Relaxed structures: PtCoO2

In PtCoO2, one Co atom in 7 was replaced by Ni, Zn or Au. All runs used one cell of 28 atoms, in which the atoms and the lattice relaxed.

Ni substituting for Co in PtCoO2 (R-3m), 1 in 7, spin-polarized, relaxed in r2SCAN:
{"group": "R-3", "cell": {"a": 7.474, "c": 17.88}, "sites": [["Co", "18f", 0.0467, 0.2369, 0.6665], ["Ni", "3a", 0, 0, 0], ["O", "6c", 0, 0, 0.388], ["O", "18f", 0.047, 0.2376, 0.2791], ["O", "18f", 0.0488, 0.2465, 0.0554], ["Pt", "3b", 0, 0, 0.5], ["Pt", "18f", 0.047, 0.2417, 0.1668]]}

Ni substituting for Co in PtCoO2 (R-3m), 1 in 7, spin-polarized, relaxed in PBEsol:
{"group": "R-3", "cell": {"a": 7.444, "c": 17.751}, "sites": [["Co", "18f", 0.047, 0.8098, 0.6666], ["Ni", "3a", 0, 0, 0], ["O", "6c", 0, 0, 0.3879], ["O", "18f", 0.0473, 0.8096, 0.279], ["O", "18f", 0.0484, 0.8054, 0.0552], ["Pt", "3b", 0, 0, 0.5], ["Pt", "18f", 0.0473, 0.8076, 0.1667]]}

Ni substituting for Co in PtCoO2 (R-3m), 1 in 7, spin-polarized, relaxed in r2SCAN+rVV10:
{"group": "R-3", "cell": {"a": 7.442, "c": 17.857}, "sites": [["Co", "18f", 0.0467, 0.8098, 0.6665], ["Ni", "3a", 0, 0, 0], ["O", "6c", 0, 0, 0.3881], ["O", "18f", 0.047, 0.8095, 0.279], ["O", "18f", 0.0488, 0.8026, 0.0555], ["Pt", "3b", 0, 0, 0.5], ["Pt", "18f", 0.047, 0.8057, 0.1668]]}

Ni substituting for Co in PtCoO2 (R-3m), 1 in 7, spin-polarized, relaxed in HSE06:
{"group": "R-3", "cell": {"a": 7.475, "c": 17.782}, "sites": [["Co", "18f", 0.0464, 0.2366, 0.6665], ["Ni", "3a", 0, 0, 0], ["O", "6c", 0, 0, 0.388], ["O", "18f", 0.0466, 0.2374, 0.2792], ["O", "18f", 0.0496, 0.2503, 0.0556], ["Pt", "3b", 0, 0, 0.5], ["Pt", "18f", 0.0469, 0.2427, 0.1668]]}

Zn substituting for Co in PtCoO2 (R-3m), 1 in 7, relaxed in r2SCAN:
{"group": "R-3", "cell": {"a": 7.491, "c": 17.918}, "sites": [["Co", "18f", 0.0459, 0.8102, 0.6665], ["O", "6c", 0, 0, 0.3881], ["O", "18f", 0.0466, 0.8093, 0.2792], ["O", "18f", 0.0497, 0.7979, 0.0561], ["Pt", "3b", 0, 0, 0.5], ["Pt", "18f", 0.0468, 0.8029, 0.1671], ["Zn", "3a", 0, 0, 0]]}

Zn substituting for Co in PtCoO2 (R-3m), 1 in 7, relaxed in PBEsol:
{"group": "R-3", "cell": {"a": 7.461, "c": 17.833}, "sites": [["Co", "18f", 0.0458, 0.8104, 0.6665], ["O", "6c", 0, 0, 0.3881], ["O", "18f", 0.0468, 0.8094, 0.2792], ["O", "18f", 0.0497, 0.7977, 0.0562], ["Pt", "3b", 0, 0, 0.5], ["Pt", "18f", 0.047, 0.8031, 0.1672], ["Zn", "3a", 0, 0, 0]]}

Zn substituting for Co in PtCoO2 (R-3m), 1 in 7, relaxed in r2SCAN+rVV10:
{"group": "R-3", "cell": {"a": 7.458, "c": 17.897}, "sites": [["Co", "18f", 0.0459, 0.8101, 0.6665], ["O", "6c", 0, 0, 0.3882], ["O", "18f", 0.0465, 0.8093, 0.2791], ["O", "18f", 0.0497, 0.7981, 0.0562], ["Pt", "3b", 0, 0, 0.5], ["Pt", "18f", 0.0468, 0.8032, 0.1671], ["Zn", "3a", 0, 0, 0]]}

Zn substituting for Co in PtCoO2 (R-3m), 1 in 7, relaxed in HSE06:
{"group": "R-3", "cell": {"a": 7.492, "c": 17.803}, "sites": [["Co", "18f", 0.0458, 0.81, 0.6665], ["O", "6c", 0, 0, 0.388], ["O", "18f", 0.0463, 0.8091, 0.2793], ["O", "18f", 0.0502, 0.7965, 0.056], ["Pt", "3b", 0, 0, 0.5], ["Pt", "18f", 0.0468, 0.803, 0.167], ["Zn", "3a", 0, 0, 0]]}

Au substituting for Co in PtCoO2 (R-3m), 1 in 7, spin-polarized, relaxed in r2SCAN:
{"group": "R-3", "cell": {"a": 7.602, "c": 17.928}, "sites": [["Au", "3a", 0, 0, 0], ["Co", "18f", 0.0423, 0.8115, 0.6665], ["O", "6c", 0, 0, 0.388], ["O", "18f", 0.0459, 0.8093, 0.2795], ["O", "18f", 0.0522, 0.7862, 0.0574], ["Pt", "3b", 0, 0, 0.5], ["Pt", "18f", 0.0463, 0.801, 0.1678]]}

Au substituting for Co in PtCoO2 (R-3m), 1 in 7, spin-polarized, relaxed in PBEsol:
{"group": "R-3", "cell": {"a": 7.569, "c": 17.841}, "sites": [["Au", "3a", 0, 0, 0], ["Co", "18f", 0.0424, 0.2306, 0.6665], ["O", "6c", 0, 0, 0.3882], ["O", "18f", 0.0462, 0.2368, 0.2793], ["O", "18f", 0.0517, 0.2638, 0.0575], ["Pt", "3b", 0, 0, 0.5], ["Pt", "18f", 0.0466, 0.2444, 0.1679]]}

Au substituting for Co in PtCoO2 (R-3m), 1 in 7, spin-polarized, relaxed in r2SCAN+rVV10:
{"group": "R-3", "cell": {"a": 7.567, "c": 17.907}, "sites": [["Au", "3a", 0, 0, 0], ["Co", "18f", 0.0423, 0.2308, 0.6664], ["O", "6c", 0, 0, 0.3882], ["O", "18f", 0.0458, 0.2364, 0.2794], ["O", "18f", 0.0523, 0.2661, 0.0575], ["Pt", "3b", 0, 0, 0.5], ["Pt", "18f", 0.0464, 0.2449, 0.1678]]}

Au substituting for Co in PtCoO2 (R-3m), 1 in 7, spin-polarized, relaxed in HSE06:
{"group": "R-3", "cell": {"a": 7.591, "c": 17.82}, "sites": [["Au", "3a", 0, 0, 0], ["Co", "18f", 0.0424, 0.8113, 0.6665], ["O", "6c", 0, 0, 0.3878], ["O", "18f", 0.0458, 0.8093, 0.2797], ["O", "18f", 0.0525, 0.7867, 0.0569], ["Pt", "3b", 0, 0, 0.5], ["Pt", "18f", 0.0467, 0.8019, 0.1677]]}
